Relaxed structures: Al4SbAs3

Biaxial strain was applied to Al4SbAs3 in the (001) plane. Positive strain is tensile. The atoms and the rest of the lattice relaxed, so that the only stress is the imposed one.

Al4SbAs3 (P-43m), -0.75% biaxial strain in the (001) plane, relaxed in PBEsol (VASP):
{"group": "P-42m", "cell": {"a": 5.76, "c": 5.848}, "sites": [["Al", "4n", 0.2406, 0.2406, 0.2408], ["As", "1c", 0, 0, 0.5], ["As", "2e", 0, 0.5, 0], ["Sb", "1b", 0.5, 0.5, 0.5]]}

Al4SbAs3 (P-43m), +0.75% biaxial strain in the (001) plane, relaxed in PBEsol (VASP):
{"group": "P-42m", "cell": {"a": 5.848, "c": 5.76}, "sites": [["Al", "4n", 0.2408, 0.2408, 0.2407], ["As", "1c", 0, 0, 0.5], ["As", "2e", 0, 0.5, 0], ["Sb", "1b", 0.5, 0.5, 0.5]]}

Al4SbAs3 (P-43m), +1.5% biaxial strain in the (001) plane, relaxed in PBEsol (VASP):
{"group": "P-42m", "cell": {"a": 5.891, "c": 5.715}, "sites": [["Al", "4n", 0.2409, 0.2409, 0.2406], ["As", "1c", 0, 0, 0.5], ["As", "2e", 0, 0.5, 0], ["Sb", "1b", 0.5, 0.5, 0.5]]}

Al4SbAs3 (P-43m), +1.5% biaxial strain in the (001) plane, other dimensions held, relaxed in PBEsol (VASP):
{"group": "P-42m", "cell": {"a": 5.891, "c": 5.804}, "sites": [["Al", "4n", 0.241, 0.241, 0.2409], ["As", "1c", 0, 0, 0.5], ["As", "2e", 0, 0.5, 0], ["Sb", "1b", 0.5, 0.5, 0.5]]}
